Relaxed structures: SnAl2

Hydrostatic pressure was applied to SnAl2. The atoms and the lattice relaxed at each pressure.

SnAl2 (Immm), at 1 GPa, relaxed in PBE (VASP):
{"group": "Immm", "cell": {"a": 3.062, "b": 3.941, "c": 10.166}, "sites": [["Al", "4i", 0, 0, 0.1851], ["Sn", "2c", 0, 0, 0.5]]}

SnAl2 (Immm), at 2 GPa, relaxed in PBE (VASP):
{"group": "Immm", "cell": {"a": 3.051, "b": 3.919, "c": 10.094}, "sites": [["Al", "4i", 0, 0, 0.1846], ["Sn", "2c", 0, 0, 0.5]]}

SnAl2 (Immm), at 3 GPa, relaxed in PBE (VASP):
{"group": "Immm", "cell": {"a": 3.042, "b": 3.897, "c": 10.026}, "sites": [["Al", "4i", 0, 0, 0.1842], ["Sn", "2c", 0, 0, 0.5]]}

SnAl2 (Immm), at 4 GPa, relaxed in PBE (VASP):
{"group": "Immm", "cell": {"a": 3.035, "b": 3.876, "c": 9.957}, "sites": [["Al", "4i", 0, 0, 0.1838], ["Sn", "2c", 0, 0, 0.5]]}
